Relaxed structures: LaCo4B4

In LaCo4B4, one La atom in 4 was replaced by Sr or Lu. All runs used one cell of 36 atoms, in which the atoms and the lattice relaxed.

LaCo4B4 (P42/n), relaxed in HSE06:
{"group": "P4_2/n", "origin": 2, "cell": {"a": 7.045, "c": 3.745}, "sites": [["B", "8g", 0.0476, 0.911, 0.352], ["Co", "8g", 0.1073, 0.6338, 0.3548], ["La", "2a", 0.25, 0.25, 0.25]]}

Sr substituting for La in LaCo4B4 (P42/n), 1 in 4, relaxed in r2SCAN:
{"group": "I-4", "cell": {"a": 10.012, "c": 7.529}, "sites": [["B", "8g", 0.068, 0.731, 0.9486], ["B", "8g", 0.0683, 0.2301, 0.302], ["B", "8g", 0.0683, 0.2287, 0.8022], ["B", "8g", 0.0686, 0.7288, 0.4486], ["Co", "8g", 0.1217, 0.2628, 0.5532], ["Co", "8g", 0.1218, 0.2623, 0.0531], ["Co", "8g", 0.1221, 0.7623, 0.6973], ["Co", "8g", 0.1224, 0.7616, 0.1974], ["La", "2b", 0, 0, 0.5], ["La", "2c", 0, 0.5, 0.25], ["La", "2d", 0, 0.5, 0.75], ["Sr", "2a", 0, 0, 0]]}

Sr substituting for La in LaCo4B4 (P42/n), 1 in 4, relaxed in PBEsol:
{"group": "I-4", "cell": {"a": 9.937, "c": 7.529}, "sites": [["B", "8g", 0.0684, 0.7316, 0.9488], ["B", "8g", 0.0688, 0.2295, 0.802], ["B", "8g", 0.0688, 0.2308, 0.3018], ["B", "8g", 0.0689, 0.7294, 0.4488], ["Co", "8g", 0.122, 0.2612, 0.053], ["Co", "8g", 0.122, 0.2615, 0.5531], ["Co", "8g", 0.1222, 0.761, 0.6974], ["Co", "8g", 0.1224, 0.7604, 0.1976], ["La", "2b", 0, 0, 0.5], ["La", "2c", 0, 0.5, 0.25], ["La", "2d", 0, 0.5, 0.75], ["Sr", "2a", 0, 0, 0]]}

Sr substituting for La in LaCo4B4 (P42/n), 1 in 4, relaxed in HSE06:
{"group": "I-4", "cell": {"a": 9.949, "c": 7.484}, "sites": [["B", "8g", 0.0683, 0.2685, 0.9492], ["B", "8g", 0.0686, 0.7696, 0.3014], ["B", "8g", 0.0687, 0.7711, 0.8015], ["B", "8g", 0.0691, 0.2711, 0.4492], ["Co", "8g", 0.121, 0.7369, 0.553], ["Co", "8g", 0.1211, 0.7378, 0.0528], ["Co", "8g", 0.1215, 0.2376, 0.6974], ["Co", "8g", 0.1217, 0.2383, 0.1977], ["La", "2b", 0, 0, 0.5], ["La", "2c", 0, 0.5, 0.25], ["La", "2d", 0, 0.5, 0.75], ["Sr", "2a", 0, 0, 0]]}

Lu substituting for La in LaCo4B4 (P42/n), 1 in 4, relaxed in r2SCAN:
{"group": "I-4", "cell": {"a": 9.935, "c": 7.542}, "sites": [["B", "8g", 0.0645, 0.2218, 0.802], ["B", "8g", 0.0681, 0.23, 0.3036], ["B", "8g", 0.0695, 0.7373, 0.9488], ["B", "8g", 0.0697, 0.728, 0.4492], ["Co", "8g", 0.1189, 0.7667, 0.1976], ["Co", "8g", 0.1212, 0.2575, 0.0539], ["Co", "8g", 0.1217, 0.7634, 0.6966], ["Co", "8g", 0.122, 0.2629, 0.5534], ["La", "2b", 0, 0, 0.5], ["La", "2c", 0, 0.5, 0.25], ["La", "2d", 0, 0.5, 0.75], ["Lu", "2a", 0, 0, 0]]}

Lu substituting for La in LaCo4B4 (P42/n), 1 in 4, relaxed in PBEsol:
{"group": "I-4", "cell": {"a": 9.866, "c": 7.541}, "sites": [["B", "8g", 0.0653, 0.7769, 0.8017], ["B", "8g", 0.0688, 0.7692, 0.3033], ["B", "8g", 0.0699, 0.2622, 0.9489], ["B", "8g", 0.07, 0.2714, 0.4494], ["Co", "8g", 0.1193, 0.2351, 0.1978], ["Co", "8g", 0.1213, 0.7433, 0.0536], ["Co", "8g", 0.122, 0.738, 0.5533], ["Co", "8g", 0.122, 0.2381, 0.6968], ["La", "2b", 0, 0, 0.5], ["La", "2c", 0, 0.5, 0.25], ["La", "2d", 0, 0.5, 0.75], ["Lu", "2a", 0, 0, 0]]}

Lu substituting for La in LaCo4B4 (P42/n), 1 in 4, relaxed in HSE06:
{"group": "I-4", "cell": {"a": 9.881, "c": 7.497}, "sites": [["B", "8g", 0.0655, 0.7768, 0.8014], ["B", "8g", 0.0684, 0.77, 0.3028], ["B", "8g", 0.0693, 0.2633, 0.9495], ["B", "8g", 0.0699, 0.2716, 0.4497], ["Co", "8g", 0.1185, 0.2336, 0.1979], ["Co", "8g", 0.1207, 0.2365, 0.6972], ["Co", "8g", 0.1207, 0.742, 0.0536], ["Co", "8g", 0.1211, 0.7367, 0.553], ["La", "2b", 0, 0, 0.5], ["La", "2c", 0, 0.5, 0.25], ["La", "2d", 0, 0.5, 0.75], ["Lu", "2a", 0, 0, 0]]}
